Relaxed structures: HfRu

In HfRu, every Hf atom was replaced by Ti, V or Zr. Each began in the structure of HfRu, and the atoms and the lattice relaxed within its symmetry.

HfRu (Pm-3m), relaxed in LAK (VASP):
{"group": "Pm-3m", "cell": {"a": 3.265}, "sites": [["Hf", "1a", 0, 0, 0], ["Ru", "1b", 0.5, 0.5, 0.5]]}

TiRu (Pm-3m), relaxed in LAK (VASP):
{"group": "Pm-3m", "cell": {"a": 3.11}, "sites": [["Ru", "1b", 0.5, 0.5, 0.5], ["Ti", "1a", 0, 0, 0]]}

ZrRu (Pm-3m), relaxed in LAK (VASP):
{"group": "Pm-3m", "cell": {"a": 3.307}, "sites": [["Ru", "1b", 0.5, 0.5, 0.5], ["Zr", "1a", 0, 0, 0]]}

TiRu (Pm-3m), held on the lattice of HfRu, relaxed in PBEsol (ABINIT):
{"group": "Pm-3m", "cell": {"a": 3.206}, "sites": [["Ru", "1b", 0.5, 0.5, 0.5], ["Ti", "1a", 0, 0, 0]]}

TiRu (Pm-3m), held on the lattice of HfRu, relaxed in PBE (VASP):
{"group": "Pm-3m", "cell": {"a": 3.241}, "sites": [["Ru", "1b", 0.5, 0.5, 0.5], ["Ti", "1a", 0, 0, 0]]}

TiRu (Pm-3m), held on the lattice of HfRu, relaxed in LAK (VASP):
{"group": "Pm-3m", "cell": {"a": 3.265}, "sites": [["Ru", "1b", 0.5, 0.5, 0.5], ["Ti", "1a", 0, 0, 0]]}
